Computed properties of Ti2Nb3C2N3 (Amm2)

This crystal was built from Ta2Nb3C2N3 (Amm2; itself made from NbN by substitution) by replacing Ta by Ti.

How was it computed?
We optimised the atoms and lattice with plane-wave PBE in VASP, keeping the symmetry. For comparison we relaxed it with the machine-learned potential SevenNet-0.

Computing times, on virtual CPUs of a shared server
Method | k-points | One run
PBE (VASP) | 11×10×10 | 6.6 min on 16 CPUs
SevenNet-0 | n/a | under 1 s on 1 CPU
One run is the wall time to compute the 10-atom cell from scratch, at fixed geometry with those k-points, plus any analysis of its bands, orbitals and charges, which differs between methods.

The density of states is a broadened average over interpolated bands, and can be 20% or more from the value at the Fermi level itself. The formation energy's elemental references include diamond-cubic C. The spins were started parallel, and another order may lie lower.

Where are the atoms?
{"space_group": "Amm2 (No. 38)", "abc_angstrom": [2.811, 2.983, 25.871], "angles": [90, 90, 90], "sites": [["C", "2a", 0, 0, 0.9344], ["C", "2a", 0, 0, 0.1316], ["N", "2a", 0, 0, 0.3331], ["N", "2a", 0, 0, 0.7341], ["N", "2a", 0, 0, 0.5335], ["Nb", "2b", 0.5, 0, 0.8679], ["Nb", "2b", 0.5, 0, 0.2673], ["Nb", "2b", 0.5, 0, 0.666], ["Ti", "2b", 0.5, 0, 0.4662], ["Ti", "2b", 0.5, 0, 0.0658]]}

What does the calculation predict?
Formation energy (eV/atom): PBE gives −0.812, SevenNet-0 gives −0.818
Spin moment per atom (μB): PBE gives 0.03
Volume per atom (Å³): PBE gives 10.85, SevenNet-0 gives 10.90
Density of states at E_F (states/eV per atom): PBE gives 0.60

It has no band gap in PBE, and the states at the Fermi level are mainly Ti d and Nb d.

What is known of its stability?
At 0 K, SevenNet-0 finds almost no stiffness against one strain.